Crystal record: MoReTe4 (R3m)

This crystal was built from MoReS4 (R3m; itself made from MoS2 by substitution) by replacing S by Te.

Method
We optimised the atoms and lattice with plane-wave rev-vdW-DF2 in VASP, keeping the symmetry.

Computing times, on virtual CPUs of a shared Intel Xeon server
Method | k-points | One run
rev-vdW-DF2 (VASP) | 12×12×12 | 2.1 min on 4 CPUs
r2SCAN+rVV10 (VASP) | 12×12×12 | 4 min on 6 CPUs
One run is the wall time to compute the 6-atom cell from scratch, at fixed geometry with those k-points, plus any analysis of its bands, orbitals and charges, which differs between methods.

A machine-learned potential finds that this structure, once disturbed, distorts and gains at least 60 meV per atom. The density of states is a broadened average over interpolated bands, and can be 20% or more from the value at the Fermi level itself.

Properties
Method | Formation energy (eV/atom) | Volume per atom (Å³) | Density of states at E_F (states/eV per atom)
rev-vdW-DF2 | −0.010 | 25.72 | 0.72

It has no band gap in rev-vdW-DF2, and the states at the Fermi level are mainly Re d and Mo d. In Quantum ESPRESSO, rev-vdW-DF2 gives a formation energy of 0.035 eV/atom.

Structure
{"space_group": "R3m (No. 160, hexagonal axes)", "abc_angstrom": [3.613, 3.613, 40.947], "angles": [90, 90, 120], "sites": [["Te", "3a", 0, 0, 0.708], ["Te", "3a", 0, 0, 0.6249], ["Te", "3a", 0, 0, 0.2102], ["Te", "3a", 0, 0, 0.1231], ["Mo", "3a", 0, 0, 0.5], ["Re", "3a", 0, 0, 0.9998]]}